Crystal record: LaPbAlNbO6 (F-43m)

LaPbAlNbO6 was derived from LaPbAlTiO6 (F-43m) by replacing Ti by Nb.

Method
We optimised the atoms and lattice with plane-wave r2SCAN in our DFT code, keeping the symmetry. For comparison we relaxed it with PBE (VASP), the machine-learned potential MACE-MPA-0 and LDA (our DFT code).

Computing times, on virtual CPUs of a shared Intel Xeon (Granite Rapids) server
Method | k-points | One run
r2SCAN (our DFT code) | 7×7×7 | 90 s on 1 CPU
r2SCAN (GPAW) | 7×7×7 | not given
PBE (VASP) | 7×7×7 | not given
LDA (our DFT code) | 7×7×7 | 17 s on 1 CPU
LAK (VASP) | 7×7×7 | not given
MACE-MPA-0 | n/a | under 1 s on 1 CPU
One run is the wall time to compute the 10-atom cell from scratch, at fixed geometry with those k-points, plus any analysis of its bands, orbitals and charges, which differs between methods.

A machine-learned potential finds that this structure, once disturbed, distorts and gains at least 14 meV per atom. The density of states is a broadened average over interpolated bands, and can be 20% or more from the value at the Fermi level itself.

Structure
{"space_group": "F-43m (No. 216)", "abc_angstrom": [7.849, 7.849, 7.849], "angles": [90, 90, 90], "sites": [["O", "24g", 0.0079, 0.25, 0.25], ["Al", "4c", 0.25, 0.25, 0.25], ["Nb", "4d", 0.25, 0.25, 0.75], ["La", "4b", 0, 0, 0.5], ["Pb", "4a", 0, 0, 0]]}

Properties
Property | r2SCAN | PBE | MACE-MPA-0 | LDA
Formation energy (eV/atom) | −2.797 | −2.570 | −2.688 | −2.913
Volume per atom (Å³) | 12.09 | 12.33 | 12.44 | 11.63
Bulk modulus (GPa) | n/a | n/a | 191 | n/a
Density of states at E_F (states/eV per atom) | 0.54 | 0.54 | n/a | 0.50

It has no band gap in r2SCAN.

Stability
At 0 K, MACE-MPA-0 finds it unstable, with imaginary vibration at the zone centre (down to 142i cm⁻¹).